Relaxed structures: SrNi2As2

Biaxial strain was applied to SrNi2As2 in the (001) plane. Positive strain is tensile. Indices refer to the conventional cell of the ordered crystal (I4/mmm). The atoms and the rest of the lattice relaxed, so that the only stress is the imposed one.

SrNi2As2 (I4/mmm), relaxed in PBE (VASP):
{"group": "I4/mmm", "cell": {"a": 4.155, "c": 10.641}, "sites": [["As", "4e", 0, 0, 0.3583], ["Ni", "4d", 0, 0.5, 0.25], ["Sr", "2a", 0, 0, 0]]}

SrNi2As2 (I4/mmm), relaxed in r2SCAN (VASP):
{"group": "I4/mmm", "cell": {"a": 4.096, "c": 10.793}, "sites": [["As", "4e", 0, 0, 0.3556], ["Ni", "4d", 0, 0.5, 0.25], ["Sr", "2a", 0, 0, 0]]}

SrNi2As2 (I4/mmm), relaxed in RPBE (SIESTA):
{"group": "I4/mmm", "cell": {"a": 4.212, "c": 10.916}, "sites": [["As", "4e", 0, 0, 0.3584], ["Ni", "4d", 0, 0.5, 0.25], ["Sr", "2a", 0, 0, 0]]}

SrNi2As2 (I4/mmm), +1% biaxial strain in the (001) plane, relaxed in PBE (VASP):
{"group": "I4/mmm", "cell": {"a": 4.196, "c": 10.383}, "sites": [["As", "4e", 0, 0, 0.3594], ["Ni", "4d", 0, 0.5, 0.25], ["Sr", "2a", 0, 0, 0]]}

SrNi2As2 (I4/mmm), +1% biaxial strain in the (001) plane, relaxed in RPBE (SIESTA):
{"group": "I4/mmm", "cell": {"a": 4.255, "c": 10.739}, "sites": [["As", "4e", 0, 0, 0.3583], ["Ni", "4d", 0, 0.5, 0.25], ["Sr", "2a", 0, 0, 0]]}

SrNi2As2 (I4/mmm), +2% biaxial strain in the (001) plane, relaxed in PBE (VASP):
{"group": "I4/mmm", "cell": {"a": 4.238, "c": 10.25}, "sites": [["As", "4e", 0, 0, 0.3591], ["Ni", "4d", 0, 0.5, 0.25], ["Sr", "2a", 0, 0, 0]]}

SrNi2As2 (I4/mmm), +2% biaxial strain in the (001) plane, relaxed in RPBE (SIESTA):
{"group": "I4/mmm", "cell": {"a": 4.297, "c": 10.547}, "sites": [["As", "4e", 0, 0, 0.3586], ["Ni", "4d", 0, 0.5, 0.25], ["Sr", "2a", 0, 0, 0]]}

SrNi2As2 (I4/mmm), +3% biaxial strain in the (001) plane, relaxed in PBE (VASP):
{"group": "I4/mmm", "cell": {"a": 4.279, "c": 10.156}, "sites": [["As", "4e", 0, 0, 0.3584], ["Ni", "4d", 0, 0.5, 0.25], ["Sr", "2a", 0, 0, 0]]}

SrNi2As2 (I4/mmm), +3% biaxial strain in the (001) plane, relaxed in r2SCAN (VASP):
{"group": "I4/mmm", "cell": {"a": 4.219, "c": 10.192}, "sites": [["As", "4e", 0, 0, 0.3569], ["Ni", "4d", 0, 0.5, 0.25], ["Sr", "2a", 0, 0, 0]]}

SrNi2As2 (I4/mmm), +3% biaxial strain in the (001) plane, relaxed in RPBE (SIESTA):
{"group": "I4/mmm", "cell": {"a": 4.339, "c": 10.412}, "sites": [["As", "4e", 0, 0, 0.3583], ["Ni", "4d", 0, 0.5, 0.25], ["Sr", "2a", 0, 0, 0]]}

SrNi2As2 (I4/mmm), +3% biaxial strain in the (001) plane, other dimensions held, relaxed in PBE (VASP):
{"group": "I4/mmm", "cell": {"a": 4.279, "c": 10.641}, "sites": [["As", "4e", 0, 0, 0.3536], ["Ni", "4d", 0, 0.5, 0.25], ["Sr", "2a", 0, 0, 0]]}

SrNi2As2 (I4/mmm), +3% biaxial strain in the (001) plane, other dimensions held, relaxed in RPBE (SIESTA):
{"group": "I4/mmm", "cell": {"a": 4.339, "c": 10.918}, "sites": [["As", "4e", 0, 0, 0.3542], ["Ni", "4d", 0, 0.5, 0.25], ["Sr", "2a", 0, 0, 0]]}
